Relaxed structures: HfTiC2

Biaxial strain was applied to HfTiC2 in the (100) plane. Positive strain is tensile. Indices refer to the conventional cell of the ordered crystal (C2/m). On the cubic axes of the simpler crystal in which Ti and Hf aren't told apart, (100) is of the type {111}. The atoms and the rest of the lattice relaxed, so that the only stress is the imposed one.

HfTiC2 (C2/m), relaxed in r2SCAN (VASP):
{"group": "C2/m", "cell": {"a": 10.542, "b": 3.183, "c": 5.504, "beta": 99.94}, "sites": [["C", "2a", 0, 0, 0], ["C", "2d", 0, 0.5, 0.5], ["C", "4i", 0.2478, 0.5, 0.2617], ["Hf", "4i", 0.1249, 0.5, 0.8721], ["Ti", "4i", 0.1254, 0, 0.3779]]}

HfTiC2 (C2/m), +1.2% biaxial strain in the (100) plane, relaxed in r2SCAN (VASP):
{"group": "C2/m", "cell": {"a": 10.482, "b": 3.222, "c": 5.57, "beta": 100.12}, "sites": [["C", "2a", 0, 0, 0], ["C", "2d", 0, 0.5, 0.5], ["C", "4i", 0.2481, 0.5, 0.2617], ["Hf", "4i", 0.1246, 0.5, 0.8717], ["Ti", "4i", 0.1258, 0, 0.3787]]}

HfTiC2 (C2/m), +1.2% biaxial strain in the (100) plane, relaxed in PBEsol (VASP):
{"group": "C2/m", "cell": {"a": 10.394, "b": 3.199, "c": 5.526, "beta": 100.1}, "sites": [["C", "2a", 0, 0, 0], ["C", "2d", 0, 0.5, 0.5], ["C", "4i", 0.2476, 0.5, 0.2625], ["Hf", "4i", 0.125, 0.5, 0.8718], ["Ti", "4i", 0.1253, 0, 0.3782]]}

HfTiC2 (C2/m), +2.4% biaxial strain in the (100) plane, relaxed in r2SCAN (VASP):
{"group": "C2/m", "cell": {"a": 10.422, "b": 3.26, "c": 5.636, "beta": 100.31}, "sites": [["C", "2a", 0, 0, 0], ["C", "2d", 0, 0.5, 0.5], ["C", "4i", 0.2484, 0.5, 0.2618], ["Hf", "4i", 0.1243, 0.5, 0.8712], ["Ti", "4i", 0.1261, 0, 0.3796]]}

HfTiC2 (C2/m), +2.4% biaxial strain in the (100) plane, relaxed in PBEsol (VASP):
{"group": "C2/m", "cell": {"a": 10.326, "b": 3.236, "c": 5.592, "beta": 100.3}, "sites": [["C", "2a", 0, 0, 0], ["C", "2d", 0, 0.5, 0.5], ["C", "4i", 0.2479, 0.5, 0.2625], ["Hf", "4i", 0.1248, 0.5, 0.8714], ["Ti", "4i", 0.1256, 0, 0.3791]]}

HfTiC2 (C2/m), +3.6% biaxial strain in the (100) plane, relaxed in r2SCAN (VASP):
{"group": "C2/m", "cell": {"a": 10.363, "b": 3.298, "c": 5.702, "beta": 100.49}, "sites": [["C", "2a", 0, 0, 0], ["C", "2d", 0, 0.5, 0.5], ["C", "4i", 0.2487, 0.5, 0.262], ["Hf", "4i", 0.124, 0.5, 0.8707], ["Ti", "4i", 0.1264, 0, 0.3806]]}

HfTiC2 (C2/m), +3.6% biaxial strain in the (100) plane, relaxed in PBEsol (VASP):
{"group": "C2/m", "cell": {"a": 10.257, "b": 3.274, "c": 5.657, "beta": 100.51}, "sites": [["C", "2a", 0, 0, 0], ["C", "2d", 0, 0.5, 0.5], ["C", "4i", 0.2482, 0.5, 0.2625], ["Hf", "4i", 0.1245, 0.5, 0.8709], ["Ti", "4i", 0.1259, 0, 0.38]]}

HfTiC2 (C2/m), +3.6% biaxial strain in the (100) plane, other dimensions held, relaxed in r2SCAN (VASP):
{"group": "C2/m", "cell": {"a": 10.553, "b": 3.298, "c": 5.702, "beta": 100.29}, "sites": [["C", "2a", 0, 0, 0], ["C", "2d", 0, 0.5, 0.5], ["C", "4i", 0.2489, 0.5, 0.2616], ["Hf", "4i", 0.1239, 0.5, 0.871], ["Ti", "4i", 0.1266, 0, 0.3803]]}

HfTiC2 (C2/m), +3.6% biaxial strain in the (100) plane, other dimensions held, relaxed in PBEsol (VASP):
{"group": "C2/m", "cell": {"a": 10.475, "b": 3.274, "c": 5.657, "beta": 100.25}, "sites": [["C", "2a", 0, 0, 0], ["C", "2d", 0, 0.5, 0.5], ["C", "4i", 0.2484, 0.5, 0.2621], ["Hf", "4i", 0.1244, 0.5, 0.8713], ["Ti", "4i", 0.126, 0, 0.3797]]}
